Relaxed structures: Li2ZrWO6

In Li2ZrWO6, one W atom in 4 was replaced by Nb or Ta. All runs used one cell of 40 atoms, in which the atoms and the lattice relaxed.

Li2ZrWO6 (R3), relaxed in PBEsol (VASP):
{"group": "R3", "cell": {"a": 5.171, "c": 13.878}, "sites": [["Li", "3a", 0, 0, 0.2863], ["Li", "3a", 0, 0, 0.7808], ["O", "9b", 0.0053, 0.628, 0.2323], ["O", "9b", 0.0491, 0.3623, 0.0714], ["W", "3a", 0, 0, 0.4969], ["Zr", "3a", 0, 0, 0.0013]]}

Nb substituting for W in Li2ZrWO6 (R3), 1 in 4, spin-polarized, relaxed in PBEsol (VASP):
{"group": "R3", "cell": {"a": 10.353, "c": 13.935}, "sites": [["Li", "3a", 0, 0, 0.2166], ["Li", "3a", 0, 0, 0.7126], ["Li", "9b", 0.0007, 0.4995, 0.715], ["Li", "9b", 0.0014, 0.4996, 0.2192], ["Nb", "3a", 0, 0, 0.5004], ["O", "9b", 0.0016, 0.6874, 0.7679], ["O", "9b", 0.0046, 0.1889, 0.7675], ["O", "9b", 0.0181, 0.1701, 0.4344], ["O", "9b", 0.0238, 0.8429, 0.9281], ["O", "9b", 0.0265, 0.3437, 0.928], ["O", "9b", 0.1529, 0.1428, 0.5988], ["O", "9b", 0.1552, 0.6794, 0.9273], ["O", "9b", 0.1695, 0.0237, 0.1004], ["W", "9b", 0.0002, 0.5012, 0.5025], ["Zr", "3a", 0, 0, 0.9977], ["Zr", "9b", 0.0026, 0.4995, 0]]}

Ta substituting for W in Li2ZrWO6 (R3), 1 in 4, spin-polarized, relaxed in PBEsol (VASP):
{"group": "R3", "cell": {"a": 10.359, "c": 13.932}, "sites": [["Li", "3a", 0, 0, 0.2168], ["Li", "3a", 0, 0, 0.7144], ["Li", "9b", 0.0002, 0.4993, 0.7152], ["Li", "9b", 0.0007, 0.4995, 0.2194], ["O", "9b", 0.0018, 0.6876, 0.7677], ["O", "9b", 0.0047, 0.1889, 0.7672], ["O", "9b", 0.0182, 0.1703, 0.4339], ["O", "9b", 0.024, 0.8433, 0.9278], ["O", "9b", 0.0263, 0.3435, 0.9277], ["O", "9b", 0.1536, 0.1433, 0.5986], ["O", "9b", 0.1554, 0.6798, 0.9271], ["O", "9b", 0.1695, 0.0236, 0.1003], ["Ta", "3a", 0, 0, 0.5029], ["W", "9b", 0.0002, 0.5012, 0.5023], ["Zr", "3a", 0, 0, 0.9978], ["Zr", "9b", 0.0038, 0.4996, 0.0003]]}
